Computed properties of Ba3Cu4Sb4 (C2/m)

The starting structure is a calculated one from the Alexandria database (agm003380661).

Our DFT code relaxed the cell in r2SCAN, with our DFT code's soft PAW datasets, plane waves to 500 eV, Gaussian smearing of 0.1 eV. That geometry also served for the hybrid HSE06 (our DFT code). A copy was also relaxed with PBEsol (our DFT code) and the machine-learned potential PET-MAD-S 1.6.

Computing times, on virtual CPUs of a shared AMD EPYC server
Method | k-points | One run
r2SCAN (our DFT code) | 7×7×3 | 2 min on 2 CPUs
r2SCAN (VASP) | 7×7×3 | not given
PBEsol (our DFT code) | 7×7×3 | 2.3 min on 1 CPU
r2SCAN+SOC (our DFT code) | 7×7×3 | 98 s on 6 CPUs
HSE06 (our DFT code) | 7×7×3 | 85 s on 8 CPUs
HISS (our DFT code) | 7×7×3 | 1.7 min on 8 CPUs
PET-MAD-S 1.6 | n/a | under 1 s on 1 CPU
One run is the wall time to compute the 11-atom cell from scratch, at fixed geometry with those k-points, plus any analysis of its bands, orbitals and charges, which differs between methods.

HSE06 tends to make a metal's bands too wide and its moments too large, so a GGA is often nearer to measurement. The density of states is a broadened average over interpolated bands, and can be 20% or more from the value at the Fermi level itself.

The crystal is monoclinic (C2/m). Its primitive cell in POSCAR format:
Ba3Cu4Sb4
1.0
0 -4.6057 0
-0.8562 0 4.7592
-13.4444 -2.3029 0.0142
Cu Sb Ba
4 4 3
Direct
0.0997 0.6005 0.8005
0.9003 0.3995 0.1995
0.2511 0.2251 0.4979
0.7489 0.7749 0.5021
0.1983 0.6831 0.6035
0.8017 0.3169 0.3965
0.4439 0.4446 0.1122
0.5561 0.5554 0.8878
0 0 0
0.3438 0.8464 0.3124
0.6562 0.1536 0.6876

At 0 K, PBEsol finds no imaginary vibration at the zone centre.

Property | r2SCAN | HSE06 | PBEsol | PET-MAD-S 1.6
Formation energy (eV/atom) | −0.682 | n/a | −0.587 | −0.694
Volume per atom (Å³) | 26.79 | n/a | 25.61 | 26.77
Bulk modulus (GPa) | n/a | n/a | 55 | 50
Density of states within 0.4 eV of E_F (states/eV per atom) | 0.21 | 0.14 | 0.26 | n/a
Shear modulus (GPa) | n/a | n/a | 30 | 29
Debye temperature from elasticity (K) | n/a | n/a | 238 | 234

It has no band gap in r2SCAN. It has none in HSE06 or HISS either.